Relaxed structures: SrCaMgPAs

Hydrostatic pressure was applied to SrCaMgPAs. The atoms and the lattice relaxed at each pressure.

SrCaMgPAs (Cmc21), relaxed in LDA (VASP):
{"group": "Cmc2_1", "cell": {"a": 4.252, "b": 16.381, "c": 7.007}, "sites": [["As", "4a", 0, 0.4399, 0.4532], ["Ca", "4a", 0, 0.0319, 0.6623], ["Mg", "4a", 0, 0.4034, 0.8274], ["P", "4a", 0, 0.1691, 0.4207], ["Sr", "4a", 0, 0.2034, 0.9916]]}

SrCaMgPAs (Cmc21), at 0.5 GPa, relaxed in HSE06 (our DFT code):
{"group": "Cmc2_1", "cell": {"a": 4.301, "b": 16.584, "c": 7.213}, "sites": [["As", "4a", 0, 0.44, 0.4556], ["Ca", "4a", 0, 0.0334, 0.6623], ["Mg", "4a", 0, 0.4044, 0.8249], ["P", "4a", 0, 0.1679, 0.4154], ["Sr", "4a", 0, 0.2046, 0.997]]}

SrCaMgPAs (Cmc21), at 0.5 GPa, relaxed in PBEsol (our DFT code):
{"group": "Cmc2_1", "cell": {"a": 4.279, "b": 16.472, "c": 7.083}, "sites": [["As", "4a", 0, 0.4396, 0.4532], ["Ca", "4a", 0, 0.0323, 0.6621], ["Mg", "4a", 0, 0.4036, 0.8266], ["P", "4a", 0, 0.1691, 0.4194], ["Sr", "4a", 0, 0.2039, 0.9937]]}

SrCaMgPAs (Cmc21), at 0.5 GPa, relaxed in r2SCAN (our DFT code):
{"group": "Cmc2_1", "cell": {"a": 4.304, "b": 16.618, "c": 7.183}, "sites": [["As", "4a", 0, 0.4405, 0.456], ["Ca", "4a", 0, 0.0329, 0.663], ["Mg", "4a", 0, 0.4043, 0.8256], ["P", "4a", 0, 0.1677, 0.4166], ["Sr", "4a", 0, 0.2039, 0.9939]]}

SrCaMgPAs (Cmc21), at 0.5 GPa, relaxed in LDA (VASP):
{"group": "Cmc2_1", "cell": {"a": 4.246, "b": 16.349, "c": 6.958}, "sites": [["As", "4a", 0, 0.4398, 0.4526], ["Ca", "4a", 0, 0.0313, 0.6626], ["Mg", "4a", 0, 0.4032, 0.8283], ["P", "4a", 0, 0.1693, 0.4221], ["Sr", "4a", 0, 0.2031, 0.9895]]}

SrCaMgPAs (Cmc21), at 1 GPa, relaxed in HSE06 (our DFT code):
{"group": "Cmc2_1", "cell": {"a": 4.293, "b": 16.544, "c": 7.167}, "sites": [["As", "4a", 0, 0.4399, 0.0449], ["Ca", "4a", 0, 0.033, 0.8374], ["Mg", "4a", 0, 0.4042, 0.6745], ["P", "4a", 0, 0.1681, 0.0836], ["Sr", "4a", 0, 0.2044, 0.5046]]}

SrCaMgPAs (Cmc21), at 1 GPa, relaxed in PBEsol (our DFT code):
{"group": "Cmc2_1", "cell": {"a": 4.272, "b": 16.437, "c": 7.032}, "sites": [["As", "4a", 0, 0.4394, 0.4527], ["Ca", "4a", 0, 0.0318, 0.6624], ["Mg", "4a", 0, 0.4033, 0.8275], ["P", "4a", 0, 0.1693, 0.4208], ["Sr", "4a", 0, 0.2036, 0.9917]]}

SrCaMgPAs (Cmc21), at 1 GPa, relaxed in r2SCAN (our DFT code):
{"group": "Cmc2_1", "cell": {"a": 4.296, "b": 16.58, "c": 7.137}, "sites": [["As", "4a", 0, 0.4403, 0.4556], ["Ca", "4a", 0, 0.0325, 0.6634], ["Mg", "4a", 0, 0.4041, 0.8262], ["P", "4a", 0, 0.1679, 0.4177], ["Sr", "4a", 0, 0.2037, 0.9922]]}

SrCaMgPAs (Cmc21), at 1 GPa, relaxed in LDA (VASP):
{"group": "Cmc2_1", "cell": {"a": 4.241, "b": 16.319, "c": 6.908}, "sites": [["As", "4a", 0, 0.4396, 0.0479], ["Ca", "4a", 0, 0.0308, 0.8371], ["Mg", "4a", 0, 0.4029, 0.6707], ["P", "4a", 0, 0.1694, 0.0765], ["Sr", "4a", 0, 0.2029, 0.5127]]}

SrCaMgPAs (Cmc21), at 1.5 GPa, relaxed in HSE06 (our DFT code):
{"group": "Cmc2_1", "cell": {"a": 4.285, "b": 16.507, "c": 7.122}, "sites": [["As", "4a", 0, 0.4397, 0.4547], ["Ca", "4a", 0, 0.0325, 0.6629], ["Mg", "4a", 0, 0.4039, 0.8261], ["P", "4a", 0, 0.1682, 0.4175], ["Sr", "4a", 0, 0.2042, 0.9938]]}

SrCaMgPAs (Cmc21), at 1.5 GPa, relaxed in PBEsol (our DFT code):
{"group": "Cmc2_1", "cell": {"a": 4.266, "b": 16.405, "c": 6.981}, "sites": [["As", "4a", 0, 0.4393, 0.4522], ["Ca", "4a", 0, 0.0312, 0.6626], ["Mg", "4a", 0, 0.403, 0.8285], ["P", "4a", 0, 0.1695, 0.4222], ["Sr", "4a", 0, 0.2034, 0.9896]]}

SrCaMgPAs (Cmc21), at 1.5 GPa, relaxed in r2SCAN (our DFT code):
{"group": "Cmc2_1", "cell": {"a": 4.288, "b": 16.545, "c": 7.091}, "sites": [["As", "4a", 0, 0.4402, 0.4552], ["Ca", "4a", 0, 0.0321, 0.6637], ["Mg", "4a", 0, 0.4039, 0.827], ["P", "4a", 0, 0.1681, 0.4188], ["Sr", "4a", 0, 0.2035, 0.9904]]}

SrCaMgPAs (Cmc21), at 1.5 GPa, relaxed in LDA (VASP):
{"group": "Cmc2_1", "cell": {"a": 4.236, "b": 16.292, "c": 6.858}, "sites": [["As", "4a", 0, 0.4395, 0.4516], ["Ca", "4a", 0, 0.0301, 0.6631], ["Mg", "4a", 0, 0.4026, 0.8304], ["P", "4a", 0, 0.1696, 0.425], ["Sr", "4a", 0, 0.2026, 0.985]]}
